Crystal record: Zr2FeNiBiSb (Cc)

Zr2FeNiBiSb was built from Zr2FeNiBi2 (I-42d) by replacing 50% of the Bi by Sb in an ordered pattern.

Method
The geometry is from HSE06 (our DFT code, 420 eV cutoff) under symmetry constraints. Single-point runs followed with AM05+U (VASP; U = 5.3 eV on Fe d, U = 6.2 eV on Ni d). Values from r2SCAN (our DFT code) follow a separate relaxation.

Computing times, on virtual CPUs of a shared AMD EPYC server
Method | k-points | One run
HSE06 (our DFT code) | 3×3×3 | 88 s on 2 CPUs
r2SCAN (our DFT code) | 5×5×5 | 2.5 min on 1 CPU
AM05+U (VASP) | 5×5×5 | not given
r2SCAN+rVV10 (our DFT code) | 5×5×5 | 1.8 min on 1 CPU
TASK (VASP) | 5×5×5 | not given
HSE12s (our DFT code) | 3×3×3 | 2.1 min on 2 CPUs
PBEsol+DMFT (w2dynamics) | 6×6×6 | not given
One run is the wall time to compute the 12-atom cell from scratch, at fixed geometry with those k-points, plus any analysis of its bands, orbitals and charges, which differs between methods. Semilocal runs correct the energies, forces and stresses of HSE06 (our DFT code) and HSE12s (our DFT code) for a coarse k-mesh, and a single run's time leaves them out. DMFT's k-points and times are for primitive cells, which can have fewer atoms, and one run covers its bands and all the iterations of its loop.

The properties listed below are for a state with no moment on Fe or Ni. Spin-orbit coupling is left out of the properties listed below, though the crystal holds Bi and Sb. The HSE06 k-mesh is coarse, which can put its gap about 0.05 eV off.

Structure
The crystal is monoclinic (Cc). Its primitive cell in extended XYZ format, in Å:
12
Lattice="-3.0709 3.0709 6.118 3.0488 -3.0488 6.0959 3.0707 3.0486 -6.107" pbc="T T T"
Fe -0.005 2.999 3.059
Fe -3.005 3.07 6.118
Ni 3.055 0.056 3.048
Ni 3.009 3.059 0
Zr 1.516 1.589 4.553
Zr 1.581 -1.511 7.655
Zr 1.528 1.463 -1.5
Zr 1.477 4.598 1.505
Bi 4.587 1.527 -1.532
Bi 1.516 1.549 7.634
Sb 1.517 1.537 1.526
Sb -1.542 1.549 4.585

Properties
Band gap (eV): HSE06 gives 0.88, r2SCAN gives 0.67, AM05+U gives 0.35
Formation energy (eV/atom): HSE06 gives −0.442, r2SCAN gives −0.515
Volume per atom (Å³): HSE06 gives 19.06, r2SCAN gives 19.39
Harmonic-mean electron mass (m_e): r2SCAN gives 0.860

In HSE06 the gap is indirect. Dynamical mean-field theory (PBEsol+DMFT in w2dynamics; U = 6.6 eV and J = 0.82 eV on Fe d; U = 8.5 eV and J = 0.93 eV on Ni d; a static U of 2 eV on Sb p) describes the paramagnet at 600 K. Such results depend on U and J, and a gap is typically 0.6 eV off. The paramagnet is an insulator, whose states are 60% Fe and Ni d just below the gap and 40% just above. It has a gap of about 0.4 eV and no large unscreened d moment.

Stability
At 0 K, HSE06 finds no imaginary vibration at the zone centre.